Relaxed structures: Zr4SiC

Biaxial strain was applied to Zr4SiC in the (001) plane. Positive strain is tensile. The atoms and the rest of the lattice relaxed, so that the only stress is the imposed one.

Zr4SiC (Imma), -0.8% biaxial strain in the (001) plane, relaxed in PBEsol (VASP):
{"group": "Imma", "cell": {"a": 6.707, "b": 6.964, "c": 9.982}, "sites": [["C", "4d", 0.25, 0.25, 0.75], ["Si", "4b", 0, 0, 0.5], ["Zr", "8h", 0, 0.023, 0.7583], ["Zr", "8i", 0.2257, 0.25, 0.9801]]}

Zr4SiC (Imma), +0.8% biaxial strain in the (001) plane, relaxed in PBEsol (VASP):
{"group": "Imma", "cell": {"a": 6.816, "b": 7.076, "c": 9.783}, "sites": [["C", "4d", 0.25, 0.25, 0.75], ["Si", "4a", 0, 0, 0], ["Zr", "8h", 0, 0.027, 0.7377], ["Zr", "8i", 0.2307, 0.25, 0.5168]]}

Zr4SiC (Imma), +1.6% biaxial strain in the (001) plane, relaxed in PBEsol (VASP):
{"group": "Imma", "cell": {"a": 6.87, "b": 7.132, "c": 9.689}, "sites": [["C", "4d", 0.25, 0.25, 0.75], ["Si", "4a", 0, 0, 0], ["Zr", "8h", 0, 0.0291, 0.7358], ["Zr", "8i", 0.2331, 0.25, 0.5151]]}

Zr4SiC (Imma), +1.6% biaxial strain in the (001) plane, other dimensions held, relaxed in PBEsol (VASP):
{"group": "Imma", "cell": {"a": 6.87, "b": 7.132, "c": 9.88}, "sites": [["C", "4d", 0.25, 0.25, 0.75], ["Si", "4a", 0, 0, 0], ["Zr", "8h", 0, 0.0294, 0.7388], ["Zr", "8i", 0.232, 0.25, 0.519]]}
